Relaxed structures: TiCoAl

Films of TiCoAl with (100) faces were cut to different thicknesses. Each has the bulk's composition, and bare surfaces. The in-plane lattice was held at the bulk's, and all atoms relaxed.

The (100) surface of TiCoAl (I4mm), 4.2 Å film, spin-polarized, relaxed in r2SCAN:
9
Lattice="10.1121 0 0 0 2.8197 0 0 0 15.8185" pbc="T T F"
Al 1.649 1.41 6.501
Co 4.855 1.41 6.478
Ti 8.629 1.41 6.674
Co 0.227 0 7.909
Ti 3.571 0 7.909
Al 6.384 0 7.909
Ti 8.629 1.41 9.144
Al 1.649 1.41 9.317
Co 4.855 1.41 9.34

The (100) surface of TiCoAl (I4mm), 4.2 Å film, spin-polarized, relaxed in PBEsol:
9
Lattice="10.0351 0 0 0 2.8155 0 0 0 15.8185" pbc="T T F"
Al 1.651 1.408 6.464
Co 4.78 1.408 6.553
Ti 8.562 1.408 6.709
Co 0.262 0 7.909
Ti 3.544 0 7.909
Al 6.348 0 7.909
Ti 8.562 1.408 9.11
Co 4.78 1.408 9.266
Al 1.651 1.408 9.354

The (100) surface of TiCoAl (I4mm), 5.6 Å film, spin-polarized, relaxed in r2SCAN:
12
Lattice="10.1121 0 0 0 2.8197 0 0 0 17.2277" pbc="T T F"
Ti 8.773 1.41 6.409
Co 4.51 1.41 6.648
Al 1.832 1.41 6.675
Al 6.383 0 7.614
Co 0.264 0 7.768
Ti 3.519 0 8.287
Ti 8.575 1.41 8.94
Co 5.32 1.41 9.46
Al 1.327 1.41 9.614
Al 6.888 0 10.553
Co 9.566 0 10.579
Ti 3.717 0 10.819

The (100) surface of TiCoAl (I4mm), 5.6 Å film, spin-polarized, relaxed in PBEsol:
12
Lattice="10.0351 0 0 0 2.8155 0 0 0 17.2277" pbc="T T F"
Al 1.872 1.408 6.499
Ti 8.806 1.408 6.475
Co 4.334 1.408 6.745
Al 6.305 0 7.518
Co 0.307 0 7.693
Ti 3.465 0 8.279
Ti 8.483 1.408 8.949
Co 5.325 1.408 9.535
Al 1.287 1.408 9.709
Co 9.351 0 10.483
Al 6.889 0 10.729
Ti 3.788 0 10.753

The (100) surface of TiCoAl (I4mm), 7.0 Å film, relaxed in r2SCAN:
15
Lattice="10.1121 0 0 0 2.8197 0 0 0 18.6369" pbc="T T F"
Al 1.888 1.41 6.32
Co 4.467 1.41 6.562
Ti 8.751 1.41 6.696
Co 0.289 0 7.501
Al 6.399 0 7.569
Ti 3.551 0 8.031
Al 1.272 1.41 9.318
Co 5.314 1.41 9.318
Ti 8.454 1.41 9.318
Ti 3.551 0 10.606
Co 0.289 0 11.136
Al 6.399 0 11.067
Ti 8.751 1.41 11.94
Co 4.467 1.41 12.075
Al 1.888 1.41 12.317

The (100) surface of TiCoAl (I4mm), 7.0 Å film, relaxed in PBEsol:
15
Lattice="10.0351 0 0 0 2.8155 0 0 0 18.6369" pbc="T T F"
Al 1.863 1.408 6.331
Co 4.434 1.408 6.557
Ti 8.684 1.408 6.715
Co 0.267 0 7.539
Al 6.354 0 7.587
Ti 3.533 0 8.031
Al 1.288 1.408 9.318
Co 5.257 1.408 9.318
Ti 8.41 1.408 9.318
Ti 3.533 0 10.605
Co 0.267 0 11.098
Al 6.354 0 11.05
Ti 8.684 1.408 11.922
Co 4.434 1.408 12.08
Al 1.863 1.408 12.306

The (100) surface of TiCoAl (I4mm), 8.5 Å film, relaxed in r2SCAN:
18
Lattice="10.1121 0 0 0 2.8197 0 0 0 20.0462" pbc="T T F"
Al 1.853 1.41 6.517
Co 4.459 1.41 6.671
Ti 8.793 1.41 6.654
Al 6.398 0 7.613
Co 0.245 0 7.744
Ti 3.561 0 8.186
Ti 8.505 1.41 9.143
Al 1.464 1.41 9.382
Co 5.17 1.41 9.36
Co 0.114 0 10.687
Al 6.52 0 10.664
Ti 3.449 0 10.904
Ti 8.617 1.41 11.86
Co 5.301 1.41 12.302
Al 1.342 1.41 12.433
Ti 3.737 0 13.392
Co 9.516 0 13.375
Al 6.909 0 13.529

The (100) surface of TiCoAl (I4mm), 8.5 Å film, relaxed in PBEsol:
18
Lattice="10.0351 0 0 0 2.8155 0 0 0 20.0462" pbc="T T F"
Al 1.842 1.408 6.498
Co 4.415 1.408 6.663
Ti 8.745 1.408 6.664
Al 6.346 0 7.625
Co 0.244 0 7.747
Ti 3.531 0 8.179
Ti 8.449 1.408 9.145
Al 1.463 1.408 9.394
Co 5.106 1.408 9.37
Co 0.088 0 10.676
Al 6.481 0 10.652
Ti 3.431 0 10.902
Ti 8.548 1.408 11.868
Co 5.261 1.408 12.299
Al 1.329 1.408 12.421
Ti 3.728 0 13.382
Co 9.433 0 13.384
Al 6.859 0 13.548
